Relaxed structures: GeTe

The crystal structure of GeTe was changed from R3m to zinc blende, rocksalt or NiAs type. The composition was held, and the atoms and the lattice relaxed within each structure's symmetry.

GeTe (F-43m), unstable to distortion according to a learned potential, relaxed in PBEsol (GPAW):
{"group": "F-43m", "cell": {"a": 6.62}, "sites": [["Ge", "4a", 0, 0, 0], ["Te", "4d", 0.25, 0.25, 0.75]]}

GeTe (P63/mmc), unstable to distortion according to a learned potential, relaxed in PBEsol (GPAW):
{"group": "P6_3/mmc", "cell": {"a": 4.088, "c": 7.193}, "sites": [["Ge", "2a", 0, 0, 0], ["Te", "2c", "1/3", "2/3", 0.25]]}
